Relaxed structures: Hg2Zn5S7

In Hg2Zn5S7, every Zn atom was replaced by Be, Mg or Cd. Each began in the structure of Hg2Zn5S7, and the atoms and the lattice relaxed within its symmetry.

Hg2Zn5S7 (I-4m2), relaxed in LDA (SIESTA):
{"group": "I-4m2", "cell": {"a": 3.81, "c": 38.562}, "sites": [["Hg", "4e", 0, 0, 0.2915], ["S", "2d", 0, 0.5, 0.75], ["S", "4f", 0, 0.5, 0.0335], ["S", "4f", 0, 0.5, 0.167], ["S", "4f", 0, 0.5, 0.6004], ["Zn", "2a", 0, 0, 0], ["Zn", "4e", 0, 0, 0.1338], ["Zn", "4e", 0, 0, 0.4331]]}

Hg2Be5S7 (I-4m2), relaxed in r2SCAN (our DFT code):
{"group": "I-4m2", "cell": {"a": 3.574, "c": 37.758}, "sites": [["Be", "2a", 0, 0, 0], ["Be", "4e", 0, 0, 0.1252], ["Be", "4e", 0, 0, 0.4375], ["Hg", "4e", 0, 0, 0.2971], ["S", "2d", 0, 0.5, 0.75], ["S", "4f", 0, 0.5, 0.0312], ["S", "4f", 0, 0.5, 0.1553], ["S", "4f", 0, 0.5, 0.5937]]}

Hg2Be5S7 (I-4m2), relaxed in HSE06 (our DFT code):
{"group": "I-4m2", "cell": {"a": 3.57, "c": 37.579}, "sites": [["Be", "2a", 0, 0, 0], ["Be", "4e", 0, 0, 0.1252], ["Be", "4e", 0, 0, 0.4375], ["Hg", "4e", 0, 0, 0.297], ["S", "2d", 0, 0.5, 0.75], ["S", "4f", 0, 0.5, 0.0313], ["S", "4f", 0, 0.5, 0.1555], ["S", "4f", 0, 0.5, 0.5938]]}

Hg2Mg5S7 (I-4m2), relaxed in r2SCAN (our DFT code):
{"group": "I-4m2", "cell": {"a": 4.064, "c": 40.021}, "sites": [["Hg", "4e", 0, 0, 0.2887], ["Mg", "2a", 0, 0, 0], ["Mg", "4e", 0, 0, 0.1384], ["Mg", "4e", 0, 0, 0.4308], ["S", "2d", 0, 0.5, 0.75], ["S", "4f", 0, 0.5, 0.0346], ["S", "4f", 0, 0.5, 0.1725], ["S", "4f", 0, 0.5, 0.6038]]}

Hg2Mg5S7 (I-4m2), relaxed in HSE06 (our DFT code):
{"group": "I-4m2", "cell": {"a": 4.064, "c": 39.993}, "sites": [["Hg", "4e", 0, 0, 0.2886], ["Mg", "2a", 0, 0, 0], ["Mg", "4e", 0, 0, 0.1386], ["Mg", "4e", 0, 0, 0.4307], ["S", "2d", 0, 0.5, 0.75], ["S", "4f", 0, 0.5, 0.0346], ["S", "4f", 0, 0.5, 0.1728], ["S", "4f", 0, 0.5, 0.6039]]}

Hg2Cd5S7 (I-4m2), relaxed in r2SCAN (our DFT code):
{"group": "I-4m2", "cell": {"a": 4.169, "c": 41.188}, "sites": [["Cd", "2a", 0, 0, 0], ["Cd", "4e", 0, 0, 0.142], ["Cd", "4e", 0, 0, 0.429], ["Hg", "4e", 0, 0, 0.2863], ["S", "2d", 0, 0.5, 0.75], ["S", "4f", 0, 0.5, 0.0355], ["S", "4f", 0, 0.5, 0.1774], ["S", "4f", 0, 0.5, 0.6065]]}

Hg2Cd5S7 (I-4m2), relaxed in HSE06 (our DFT code):
{"group": "I-4m2", "cell": {"a": 4.167, "c": 41.323}, "sites": [["Cd", "2a", 0, 0, 0], ["Cd", "4e", 0, 0, 0.1423], ["Cd", "4e", 0, 0, 0.4289], ["Hg", "4e", 0, 0, 0.2861], ["S", "2d", 0, 0.5, 0.75], ["S", "4f", 0, 0.5, 0.0356], ["S", "4f", 0, 0.5, 0.1778], ["S", "4f", 0, 0.5, 0.6067]]}

Hg2Cd5S7 (I-4m2), relaxed in LDA (SIESTA):
{"group": "I-4m2", "cell": {"a": 4.079, "c": 40.095}, "sites": [["Cd", "2b", 0, 0, 0.5], ["Cd", "4e", 0, 0, 0.071], ["Cd", "4e", 0, 0, 0.358], ["Hg", "4e", 0, 0, 0.2135], ["S", "2c", 0, 0.5, 0.25], ["S", "4f", 0, 0.5, 0.1065], ["S", "4f", 0, 0.5, 0.5355], ["S", "4f", 0, 0.5, 0.6775]]}

Hg2Cd5S7 (I-4m2), held on the lattice of Hg2Zn5S7, relaxed in PBEsol (our DFT code):
{"group": "I-4m2", "cell": {"a": 3.865, "c": 39.013}, "sites": [["Cd", "2a", 0, 0, 0], ["Cd", "4e", 0, 0, 0.1418], ["Cd", "4e", 0, 0, 0.4291], ["Hg", "4e", 0, 0, 0.2864], ["S", "2d", 0, 0.5, 0.75], ["S", "4f", 0, 0.5, 0.0354], ["S", "4f", 0, 0.5, 0.1772], ["S", "4f", 0, 0.5, 0.6063]]}

Hg2Cd5S7 (I-4m2), held on the lattice of Hg2Zn5S7, relaxed in r2SCAN (our DFT code):
{"group": "I-4m2", "cell": {"a": 3.888, "c": 39.349}, "sites": [["Cd", "2b", 0, 0, 0.5], ["Cd", "4e", 0, 0, 0.0709], ["Cd", "4e", 0, 0, 0.3582], ["Hg", "4e", 0, 0, 0.2136], ["S", "2c", 0, 0.5, 0.25], ["S", "4f", 0, 0.5, 0.1064], ["S", "4f", 0, 0.5, 0.5355], ["S", "4f", 0, 0.5, 0.6772]]}

Hg2Cd5S7 (I-4m2), held on the lattice of Hg2Zn5S7, relaxed in HSE06 (our DFT code):
{"group": "I-4m2", "cell": {"a": 3.913, "c": 39.393}, "sites": [["Cd", "2a", 0, 0, 0], ["Cd", "4e", 0, 0, 0.142], ["Cd", "4e", 0, 0, 0.429], ["Hg", "4e", 0, 0, 0.2863], ["S", "2d", 0, 0.5, 0.75], ["S", "4f", 0, 0.5, 0.0355], ["S", "4f", 0, 0.5, 0.1775], ["S", "4f", 0, 0.5, 0.6065]]}
